Computed properties of CaMgSe2 (Amm2)

This crystal was built from MgSe (P63mc) by replacing 50% of the Mg by Ca in an ordered pattern.

VASP relaxed the cell in HSE06, with PBE PAW potentials (Mg, Ca_sv, Se), a 450 eV cutoff, Gaussian smearing of 0.02 eV, 25% exact exchange screened at 0.2 1/Å, and energies, forces and stresses corrected to twice the k-points along each axis by r2SCAN's change. A copy was also relaxed with r2SCAN (VASP) and the machine-learned potential PET-MAD-S 1.6.

Computing times, on virtual CPUs of a shared Intel Xeon server
Method | k-points | One run
HSE06 (VASP) | 3×3×3 | not given
r2SCAN (VASP) | 4×4×4 | not given
GLLB-SC (GPAW) | 4×4×4 | 7.7 min on 2 CPUs
MS1 (VASP) | 4×4×4 | not given
DD-r2SCANH (VASP) | 2×3×3 | not given
PET-MAD-S 1.6 | n/a | under 1 s on 1 CPU
One run is the wall time to compute the 12-atom cell from scratch, at fixed geometry with those k-points, plus any analysis of its bands, orbitals and charges, which differs between methods. One run of DD-r2SCANH (VASP) leaves out the run for its permittivity. Semilocal runs correct the energies, forces and stresses of HSE06 (VASP) for a coarse k-mesh, and a single run's time leaves them out.

The cell's proportions changed by 34% as it relaxed. The HSE06 k-mesh is coarse, which can put its gap about 0.05 eV off.

The crystal is orthorhombic (Amm2). Its primitive cell in fractional coordinates:
a, b, c = 5.778, 8.251, 8.175 Å; α, β, γ = 119.7°, 90°, 90°
Ca 0.9392 0.3333 0.008
Ca 0.4392 0.9933 0.6599
Ca 0.4392 0.6734 0.9999
Mg 0.9392 0.6605 0.6613
Mg 0.9392 0.0062 0.3342
Mg 0.4392 0.3333 0.3374
Se 0.4392 0.3333 0.0186
Se 0.4392 0.6445 0.6428
Se 0.4392 0.0221 0.3316
Se 0.9392 0.9774 0.646
Se 0.9392 0.3333 0.3583
Se 0.9392 0.6893 0.002

Property | HSE06 | r2SCAN | PET-MAD-S 1.6
Band gap (eV) | 2.90 | 2.61 | n/a
Formation energy (eV/atom) | −1.707 | −1.774 | −1.784
Volume per atom (Å³) | 28.21 | 28.16 | 28.19
Bulk modulus (GPa) | n/a | n/a | 45

In HSE06 the gap is direct in this ordered cell; the valence edge is mainly Se p; the conduction edge is mainly Se s and Mg s. GLLB-SC in the program GPAW disagrees on the band gap, giving 4.09 eV.

At 0 K, PET-MAD-S 1.6 finds no imaginary vibration in a supercell of 24 atoms.